Relaxed structures: MnNi2Cl6

In a sheet of MnNi2Cl6, every Mn atom was replaced by Fe, Co or Cd. Each began in the structure of MnNi2Cl6, and the atoms and the in-plane lattice relaxed within its symmetry.

A sheet of MnNi2Cl6, spin-polarized, relaxed in PBEsol (GPAW):
9
Lattice="9.2131 0.0007 0 -0.6571 3.4164 0 0 0 15.7827" pbc="T T F"
Cl 0.765 1.918 6.505
Cl 3.95 0.76 6.622
Cl 6.472 3.016 6.555
Mn 0 0 7.891
Ni 5.894 1.134 7.888
Ni 2.662 2.283 7.895
Cl 2.084 0.401 9.228
Cl 4.606 2.657 9.161
Cl 7.791 1.499 9.277

A sheet of FeNi2Cl6, spin-polarized, relaxed in PBEsol (GPAW):
9
Lattice="9.1107 0.0091 0 -0.6466 3.362 0 0 0 15.7832" pbc="T T F"
Cl 0.703 1.878 6.518
Cl 3.916 0.753 6.605
Cl 6.483 2.99 6.579
Fe 0 0 7.892
Ni 5.84 1.123 7.903
Ni 2.624 2.248 7.88
Cl 1.981 0.381 9.205
Cl 4.548 2.618 9.179
Cl 7.761 1.493 9.266

A sheet of CoNi2Cl6, spin-polarized, relaxed in PBEsol (GPAW):
9
Lattice="9.1284 0.0196 0 -0.644 3.3483 0 0 0 15.7698" pbc="T T F"
Cl 3.924 0.755 6.592
Cl 0.69 1.869 6.569
Cl 6.506 2.987 6.599
Co 0 0 7.885
Ni 5.856 1.126 7.89
Ni 2.629 2.242 7.879
Cl 1.979 0.381 9.171
Cl 7.795 1.499 9.201
Cl 4.561 2.613 9.178

A sheet of CdNi2Cl6, spin-polarized, relaxed in PBEsol (GPAW):
9
Lattice="9.4688 0.0292 0 -0.6647 3.4561 0 0 0 15.8484" pbc="T T F"
Cl 0.912 1.967 6.508
Cl 6.583 3.058 6.6
Cl 4.081 0.785 6.659
Cd 0 0 7.924
Ni 6.017 1.157 7.928
Ni 2.787 2.328 7.92
Cl 2.221 0.427 9.249
Cl 4.723 2.7 9.19
Cl 7.892 1.518 9.34

A sheet of CdNi2Cl6, held on the lattice of MnNi2Cl6, spin-polarized, relaxed in PBEsol (GPAW):
9
Lattice="9.2133 0.0006 0 -0.6571 3.4164 0 0 0 15.7827" pbc="T T F"
Cl 0.866 1.938 6.426
Cl 6.399 3.002 6.538
Cl 3.962 0.762 6.604
Cd 0 0 7.891
Ni 5.861 1.127 7.902
Ni 2.695 2.29 7.881
Cl 2.157 0.415 9.245
Cl 4.594 2.655 9.179
Cl 7.69 1.479 9.357
